Computed properties of CaHfMn4Si4 (C2/m)

The starting structure is that of YMn2Si2 (I4/mmm), with Y replaced by equal parts of Ca and Hf in one ordered arrangement.

We optimised the atoms and lattice with plane-wave PBEsol in VASP, keeping the symmetry. We then ran r2SCAN (VASP) on the result. For comparison we relaxed it with the machine-learned potential PET-OMat-S.

Computing times, on virtual CPUs of a shared server
Method | k-points | One run
PBEsol (VASP) | 9×9×5 | 3.1 min on 16 CPUs
r2SCAN (VASP) | 9×9×5 | 6.8 min on 16 CPUs
PET-OMat-S | n/a | under 1 s on 1 CPU
One run is the wall time to compute the 10-atom cell from scratch, at fixed geometry with those k-points, plus any analysis of its bands, orbitals and charges, which differs between methods.

The density of states is a broadened average over interpolated bands, and can be 20% or more from the value at the Fermi level itself. The formation energy's elemental references include antiferromagnetic fcc Mn. The spins were started parallel, and another order may lie lower.

Formation energy (eV/atom): PBEsol gives −0.514, PET-OMat-S gives −0.500
Spin moment per atom (μB): PBEsol gives 0.67, r2SCAN gives 0.85
Volume per atom (Å³): PBEsol gives 14.53, PET-OMat-S gives 15.03
Bulk modulus (GPa): PET-OMat-S gives 134
Density of states at E_F (states/eV per atom): PBEsol gives 0.52, r2SCAN gives 0.49

It has no band gap in PBEsol, and the states at the Fermi level are mainly Mn d.

At 0 K, PET-OMat-S finds no imaginary vibration in a supercell of 80 atoms.

data_CaHfMn4Si4
_symmetry_space_group_name_H-M 'C2/m'
_symmetry_Int_Tables_number 12
_cell_length_a 10.823
_cell_length_b 3.837
_cell_length_c 7.443
_cell_angle_alpha 90
_cell_angle_beta 109.95
_cell_angle_gamma 90
loop_
_atom_site_label
_atom_site_fract_x
_atom_site_fract_y
_atom_site_fract_z
Si1 0.6113 0 0.3148
Si2 0.3759 0 0.1966
Ca1 0 0 0
Mn1 0.2423 0 0.3802
Mn2 0.7491 0 0.1328
Hf1 0 0 0.5